IrPtZn2 (P4/mmm)

IrPtZn2 was built from IrPtPd2 (P4/mmm) by replacing Pd by Zn.

Method
The geometry is from r2SCAN (our DFT code, 500 eV cutoff) under symmetry constraints. Values from PBEsol (our DFT code) follow a separate relaxation.

Computing times, on virtual CPUs of a shared AMD EPYC server
Method | k-points | One run
r2SCAN (our DFT code) | 14×14×5 | 39 s on 1 CPU
PBEsol (our DFT code) | 14×14×5 | 27 s on 1 CPU
r2SCAN+D3(BJ)-ATM (our DFT code) | 14×14×5 | 21 s on 1 CPU
TM (VASP) | 14×14×5 | not given
HSE06 (our DFT code) | 11×11×4 | 46 s on 2 CPUs
HSE12s (our DFT code) | 11×11×4 | 55 s on 2 CPUs
One run is the wall time to compute the 4-atom cell from scratch, at fixed geometry with those k-points, plus any analysis of its bands, orbitals and charges, which differs between methods.

The cell's proportions changed by 43% as it relaxed. The plasma energy is the unscreened one, from the bands' slopes on the Fermi surface, which was sampled on a fine grid of its own, and not on the k-mesh. It is not the plasmon's energy, which is shifted by transitions between bands. Among metals that have been measured, Drude fits to optical data mostly come within 10% of such values for simple and noble metals. They are up to about 40% lower for transition metals and their compounds, and lower still for strongly correlated ones. The mean over directions is a root mean square. Spin-orbit coupling can matter with Ir and Pt: in tests on metals with 5d elements, it lowered the plasma energy by 5% typically and 17% at most. The resistivity is only the part that phonons cause in a perfect, ordered crystal, by the Boltzmann equation with harmonic phonons and no thermal expansion. In tests, half of 74 compounds measured 1.1 to 2 times r2SCAN's value, or 1.2 to 2.1 times PBEsol's, in part from their defects. A quarter measured more, carbides often several times as much, and a few about a third less than was computed. Spin-orbit coupling is left out, and can matter with Ir or Pt: in tests with Ta, W, Re, Ir and Pt, leaving it out put the resistivity 4 to 36% low. The mean over directions is the inverse of the mean conductivity, and is near a polycrystal's value.

Structure
The crystal is tetragonal, P4/mmm (No. 123), with a = 3.031 Å, c = 6.000 Å. Its sites are Zn 2h (1/2, 1/2, 0.244); Ir 1a (0, 0, 0); Pt 1b (0, 0, 1/2).

Properties
Property | r2SCAN | PBEsol
Formation energy (eV/atom) | −0.409 | −0.341
Volume per atom (Å³) | 13.78 | 13.62
Resistivity from phonons at 300 K (mean over directions), in μΩ cm | 5.1 | 5.5
Drude plasma energy (mean over directions), in eV | 5.95 | 5.82

It has no band gap in r2SCAN, and the states at the Fermi level are mainly Ir d and Pt d. It has none in HSE06 or HSE12s either.

Stability
At 0 K, r2SCAN finds no imaginary vibration in a supercell of 128 atoms, though the machine-learned potential SevenNet-l3i5 finds almost no stiffness against one strain.